Relaxed structures: Mg3Pd12Ag

One point defect at a time was put into Mg3Pd12Ag: Mg vacancy (site 1 of 2); Pd vacancy (site 2 of 5); H interstitial. The perfect cell has 32 atoms. Its lattice was held, and the atoms relaxed.

Mg3Pd12Ag (P4/mmm), relaxed in r2SCAN:
{"group": "P4/mmm", "cell": {"a": 3.94, "c": 15.712}, "sites": [["Ag", "1b", 0, 0, 0.5], ["Mg", "1a", 0, 0, 0], ["Mg", "2g", 0, 0, 0.2488], ["Pd", "1c", 0.5, 0.5, 0], ["Pd", "1d", 0.5, 0.5, 0.5], ["Pd", "2h", 0.5, 0.5, 0.2488], ["Pd", "4i", 0, 0.5, 0.1245], ["Pd", "4i", 0, 0.5, 0.3728]]}

Mg3Pd12Ag (P4/mmm), relaxed in PBEsol:
{"group": "P4/mmm", "cell": {"a": 3.911, "c": 15.606}, "sites": [["Ag", "1b", 0, 0, 0.5], ["Mg", "1a", 0, 0, 0], ["Mg", "2g", 0, 0, 0.2492], ["Pd", "1c", 0.5, 0.5, 0], ["Pd", "1d", 0.5, 0.5, 0.5], ["Pd", "2h", 0.5, 0.5, 0.2495], ["Pd", "4i", 0, 0.5, 0.1248], ["Pd", "4i", 0, 0.5, 0.3737]]}

Mg3Pd12Ag (P4/mmm), relaxed in r2SCAN+D3(BJ)-ATM:
{"group": "P4/mmm", "cell": {"a": 3.928, "c": 15.662}, "sites": [["Ag", "1b", 0, 0, 0.5], ["Mg", "1a", 0, 0, 0], ["Mg", "2g", 0, 0, 0.2487], ["Pd", "1c", 0.5, 0.5, 0], ["Pd", "1d", 0.5, 0.5, 0.5], ["Pd", "2h", 0.5, 0.5, 0.2488], ["Pd", "4i", 0, 0.5, 0.1245], ["Pd", "4i", 0, 0.5, 0.3727]]}

A neutral Mg vacancy (site 1 of 2) in Mg3Pd12Ag (P4/mmm), 32-atom cell, relaxed in r2SCAN:
{"group": "I4/mmm", "cell": {"a": 5.573, "c": 31.424}, "sites": [["Ag", "4e", 0, 0, 0.2497], ["Mg", "2b", 0, 0, 0.5], ["Mg", "4e", 0, 0, 0.1241], ["Mg", "4e", 0, 0, 0.3788], ["Pd", "4c", 0, 0.5, 0], ["Pd", "4d", 0, 0.5, 0.25], ["Pd", "8g", 0, 0.5, 0.1227], ["Pd", "16m", 0.2464, 0.2464, 0.0601], ["Pd", "16m", 0.2491, 0.2491, 0.3144]]}

A neutral Mg vacancy (site 1 of 2) in Mg3Pd12Ag (P4/mmm), 32-atom cell, relaxed in PBEsol:
{"group": "I4/mmm", "cell": {"a": 5.531, "c": 31.213}, "sites": [["Ag", "4e", 0, 0, 0.2497], ["Mg", "2b", 0, 0, 0.5], ["Mg", "4e", 0, 0, 0.1242], ["Mg", "4e", 0, 0, 0.3784], ["Pd", "4c", 0, 0.5, 0], ["Pd", "4d", 0, 0.5, 0.25], ["Pd", "8g", 0, 0.5, 0.1231], ["Pd", "16m", 0.2462, 0.2462, 0.0602], ["Pd", "16m", 0.2492, 0.2492, 0.3139]]}

A neutral Mg vacancy (site 1 of 2) in Mg3Pd12Ag (P4/mmm), 32-atom cell, relaxed in r2SCAN+D3(BJ)-ATM:
{"group": "I4/mmm", "cell": {"a": 5.555, "c": 31.323}, "sites": [["Ag", "4e", 0, 0, 0.2497], ["Mg", "2b", 0, 0, 0.5], ["Mg", "4e", 0, 0, 0.124], ["Mg", "4e", 0, 0, 0.3788], ["Pd", "4c", 0, 0.5, 0], ["Pd", "4d", 0, 0.5, 0.25], ["Pd", "8g", 0, 0.5, 0.1227], ["Pd", "16m", 0.2463, 0.2463, 0.0601], ["Pd", "16m", 0.2492, 0.2492, 0.3145]]}

A neutral Pd vacancy (site 2 of 5) in Mg3Pd12Ag (P4/mmm), 32-atom cell, relaxed in r2SCAN:
{"group": "I4/mmm", "cell": {"a": 5.573, "c": 31.424}, "sites": [["Ag", "4c", 0, 0.5, 0], ["Mg", "4d", 0, 0.5, 0.25], ["Mg", "8g", 0, 0.5, 0.125], ["Pd", "2a", 0, 0, 0], ["Pd", "4e", 0, 0, 0.1246], ["Pd", "4e", 0, 0, 0.2502], ["Pd", "4e", 0, 0, 0.375], ["Pd", "16m", 0.2475, 0.2475, 0.4374], ["Pd", "16m", 0.2495, 0.2495, 0.1874]]}

A neutral Pd vacancy (site 2 of 5) in Mg3Pd12Ag (P4/mmm), 32-atom cell, relaxed in PBEsol:
{"group": "I4/mmm", "cell": {"a": 5.531, "c": 31.213}, "sites": [["Ag", "4c", 0, 0.5, 0], ["Mg", "4d", 0, 0.5, 0.25], ["Mg", "8g", 0, 0.5, 0.1248], ["Pd", "2a", 0, 0, 0], ["Pd", "4e", 0, 0, 0.1242], ["Pd", "4e", 0, 0, 0.2502], ["Pd", "4e", 0, 0, 0.3754], ["Pd", "16m", 0.2474, 0.2474, 0.4379], ["Pd", "16m", 0.2495, 0.2495, 0.1873]]}

A neutral Pd vacancy (site 2 of 5) in Mg3Pd12Ag (P4/mmm), 32-atom cell, relaxed in r2SCAN+D3(BJ)-ATM:
{"group": "I4/mmm", "cell": {"a": 5.555, "c": 31.323}, "sites": [["Ag", "4c", 0, 0.5, 0], ["Mg", "4d", 0, 0.5, 0.25], ["Mg", "8g", 0, 0.5, 0.125], ["Pd", "2a", 0, 0, 0], ["Pd", "4e", 0, 0, 0.1245], ["Pd", "4e", 0, 0, 0.2502], ["Pd", "4e", 0, 0, 0.3749], ["Pd", "16m", 0.2473, 0.2473, 0.4374], ["Pd", "16m", 0.2495, 0.2495, 0.1874]]}

A neutral H interstitial in Mg3Pd12Ag (P4/mmm), 32-atom cell, relaxed in r2SCAN:
{"group": "I4mm", "cell": {"a": 5.573, "c": 31.424}, "sites": [["Ag", "4b", 0, 0.5, 0.2493], ["H", "2a", 0, 0, 0.3136], ["Mg", "4b", 0, 0.5, 0.0001], ["Mg", "4b", 0, 0.5, 0.1243], ["Mg", "4b", 0, 0.5, 0.3759], ["Pd", "2a", 0, 0, 0.0004], ["Pd", "2a", 0, 0, 0.124], ["Pd", "2a", 0, 0, 0.2491], ["Pd", "2a", 0, 0, 0.3767], ["Pd", "2a", 0, 0, 0.5002], ["Pd", "2a", 0, 0, 0.6239], ["Pd", "2a", 0, 0, 0.7495], ["Pd", "2a", 0, 0, 0.8763], ["Pd", "8c", 0.2478, 0.2478, 0.8136], ["Pd", "8c", 0.2498, 0.2498, 0.9384], ["Pd", "8c", 0.2498, 0.2498, 0.6857], ["Pd", "8c", 0.25, 0.25, 0.5622]]}

A neutral H interstitial in Mg3Pd12Ag (P4/mmm), 32-atom cell, relaxed in PBEsol:
{"group": "I4mm", "cell": {"a": 5.531, "c": 31.213}, "sites": [["Ag", "4b", 0, 0.5, 0.2493], ["H", "2a", 0, 0, 0.3139], ["Mg", "4b", 0, 0.5, 0.0002], ["Mg", "4b", 0, 0.5, 0.1245], ["Mg", "4b", 0, 0.5, 0.3757], ["Pd", "2a", 0, 0, 0.0004], ["Pd", "2a", 0, 0, 0.1244], ["Pd", "2a", 0, 0, 0.249], ["Pd", "2a", 0, 0, 0.3765], ["Pd", "2a", 0, 0, 0.5002], ["Pd", "2a", 0, 0, 0.6242], ["Pd", "2a", 0, 0, 0.7493], ["Pd", "2a", 0, 0, 0.876], ["Pd", "8c", 0.2476, 0.2476, 0.8131], ["Pd", "8c", 0.2498, 0.2498, 0.9382], ["Pd", "8c", 0.2498, 0.2498, 0.6862], ["Pd", "8c", 0.25, 0.25, 0.5623]]}

A neutral H interstitial in Mg3Pd12Ag (P4/mmm), 32-atom cell, relaxed in r2SCAN+D3(BJ)-ATM:
{"group": "I4mm", "cell": {"a": 5.555, "c": 31.323}, "sites": [["Ag", "4b", 0, 0.5, 0.2493], ["H", "2a", 0, 0, 0.3134], ["Mg", "4b", 0, 0.5, 0.0001], ["Mg", "4b", 0, 0.5, 0.1242], ["Mg", "4b", 0, 0.5, 0.376], ["Pd", "2a", 0, 0, 0.0004], ["Pd", "2a", 0, 0, 0.124], ["Pd", "2a", 0, 0, 0.249], ["Pd", "2a", 0, 0, 0.3767], ["Pd", "2a", 0, 0, 0.5002], ["Pd", "2a", 0, 0, 0.6238], ["Pd", "2a", 0, 0, 0.7495], ["Pd", "2a", 0, 0, 0.8763], ["Pd", "8c", 0.2478, 0.2478, 0.8137], ["Pd", "8c", 0.2498, 0.2498, 0.9384], ["Pd", "8c", 0.2498, 0.2498, 0.6857], ["Pd", "8c", 0.25, 0.25, 0.5622]]}
